Relaxed structures: Hf2Ti2In

Biaxial strain was applied to Hf2Ti2In in the (001) plane. Positive strain is tensile. Indices refer to the conventional cell of the ordered crystal (Pmmm). The atoms and the rest of the lattice relaxed, so that the only stress is the imposed one.

Hf2Ti2In (Pmmm), relaxed in r2SCAN (VASP):
{"group": "Pmmm", "cell": {"a": 3.207, "b": 4.058, "c": 15.468}, "sites": [["Hf", "2q", 0, 0, 0.2002], ["Hf", "2q", 0, 0, 0.3944], ["In", "1a", 0, 0, 0], ["In", "1h", 0.5, 0.5, 0.5], ["Ti", "2t", 0.5, 0.5, 0.0996], ["Ti", "2t", 0.5, 0.5, 0.2889]]}

Hf2Ti2In (Pmmm), relaxed in PBEsol (VASP):
{"group": "Pmmm", "cell": {"a": 3.172, "b": 4.025, "c": 15.291}, "sites": [["Hf", "2q", 0, 0, 0.1998], ["Hf", "2q", 0, 0, 0.3942], ["In", "1a", 0, 0, 0], ["In", "1h", 0.5, 0.5, 0.5], ["Ti", "2t", 0.5, 0.5, 0.1001], ["Ti", "2t", 0.5, 0.5, 0.2896]]}

Hf2Ti2In (Pmmm), -2% biaxial strain in the (001) plane, relaxed in r2SCAN (VASP):
{"group": "Pmmm", "cell": {"a": 3.143, "b": 3.976, "c": 15.803}, "sites": [["Hf", "2q", 0, 0, 0.1988], ["Hf", "2q", 0, 0, 0.3923], ["In", "1a", 0, 0, 0], ["In", "1h", 0.5, 0.5, 0.5], ["Ti", "2t", 0.5, 0.5, 0.1], ["Ti", "2t", 0.5, 0.5, 0.2889]]}

Hf2Ti2In (Pmmm), -2% biaxial strain in the (001) plane, relaxed in PBEsol (VASP):
{"group": "Pmmm", "cell": {"a": 3.108, "b": 3.945, "c": 15.723}, "sites": [["Hf", "2q", 0, 0, 0.1974], ["Hf", "2q", 0, 0, 0.3924], ["In", "1a", 0, 0, 0], ["In", "1h", 0.5, 0.5, 0.5], ["Ti", "2t", 0.5, 0.5, 0.0996], ["Ti", "2t", 0.5, 0.5, 0.2918]]}

Hf2Ti2In (Pmmm), -1% biaxial strain in the (001) plane, relaxed in r2SCAN (VASP):
{"group": "Pmmm", "cell": {"a": 3.175, "b": 4.017, "c": 15.625}, "sites": [["Hf", "2q", 0, 0, 0.1996], ["Hf", "2q", 0, 0, 0.3932], ["In", "1a", 0, 0, 0], ["In", "1h", 0.5, 0.5, 0.5], ["Ti", "2t", 0.5, 0.5, 0.0999], ["Ti", "2t", 0.5, 0.5, 0.2886]]}

Hf2Ti2In (Pmmm), -1% biaxial strain in the (001) plane, relaxed in PBEsol (VASP):
{"group": "Pmmm", "cell": {"a": 3.14, "b": 3.985, "c": 15.474}, "sites": [["Hf", "2q", 0, 0, 0.1988], ["Hf", "2q", 0, 0, 0.393], ["In", "1a", 0, 0, 0], ["In", "1h", 0.5, 0.5, 0.5], ["Ti", "2t", 0.5, 0.5, 0.1003], ["Ti", "2t", 0.5, 0.5, 0.2899]]}

Hf2Ti2In (Pmmm), +1% biaxial strain in the (001) plane, relaxed in r2SCAN (VASP):
{"group": "Pmmm", "cell": {"a": 3.239, "b": 4.098, "c": 15.319}, "sites": [["Hf", "2q", 0, 0, 0.2009], ["Hf", "2q", 0, 0, 0.3957], ["In", "1a", 0, 0, 0], ["In", "1h", 0.5, 0.5, 0.5], ["Ti", "2t", 0.5, 0.5, 0.0994], ["Ti", "2t", 0.5, 0.5, 0.2894]]}

Hf2Ti2In (Pmmm), +1% biaxial strain in the (001) plane, relaxed in PBEsol (VASP):
{"group": "Pmmm", "cell": {"a": 3.204, "b": 4.066, "c": 15.133}, "sites": [["Hf", "2q", 0, 0, 0.2006], ["Hf", "2q", 0, 0, 0.3955], ["In", "1a", 0, 0, 0], ["In", "1h", 0.5, 0.5, 0.5], ["Ti", "2t", 0.5, 0.5, 0.0998], ["Ti", "2t", 0.5, 0.5, 0.2896]]}

Hf2Ti2In (Pmmm), +2% biaxial strain in the (001) plane, relaxed in r2SCAN (VASP):
{"group": "Pmmm", "cell": {"a": 3.271, "b": 4.138, "c": 15.182}, "sites": [["Hf", "2q", 0, 0, 0.2015], ["Hf", "2q", 0, 0, 0.3969], ["In", "1a", 0, 0, 0], ["In", "1h", 0.5, 0.5, 0.5], ["Ti", "2t", 0.5, 0.5, 0.0993], ["Ti", "2t", 0.5, 0.5, 0.2897]]}

Hf2Ti2In (Pmmm), +2% biaxial strain in the (001) plane, relaxed in PBEsol (VASP):
{"group": "Pmmm", "cell": {"a": 3.235, "b": 4.106, "c": 14.995}, "sites": [["Hf", "2q", 0, 0, 0.2013], ["Hf", "2q", 0, 0, 0.3966], ["In", "1a", 0, 0, 0], ["In", "1h", 0.5, 0.5, 0.5], ["Ti", "2t", 0.5, 0.5, 0.0995], ["Ti", "2t", 0.5, 0.5, 0.2897]]}

Hf2Ti2In (Pmmm), +2% biaxial strain in the (001) plane, other dimensions held, relaxed in r2SCAN (VASP):
{"group": "Pmmm", "cell": {"a": 3.271, "b": 4.138, "c": 15.469}, "sites": [["Hf", "2q", 0, 0, 0.2011], ["Hf", "2q", 0, 0, 0.3955], ["In", "1a", 0, 0, 0], ["In", "1h", 0.5, 0.5, 0.5], ["Ti", "2t", 0.5, 0.5, 0.0998], ["Ti", "2t", 0.5, 0.5, 0.289]]}

Hf2Ti2In (Pmmm), +2% biaxial strain in the (001) plane, other dimensions held, relaxed in PBEsol (VASP):
{"group": "Pmmm", "cell": {"a": 3.235, "b": 4.106, "c": 15.291}, "sites": [["Hf", "2q", 0, 0, 0.2008], ["Hf", "2q", 0, 0, 0.3953], ["In", "1a", 0, 0, 0], ["In", "1h", 0.5, 0.5, 0.5], ["Ti", "2t", 0.5, 0.5, 0.1002], ["Ti", "2t", 0.5, 0.5, 0.2892]]}
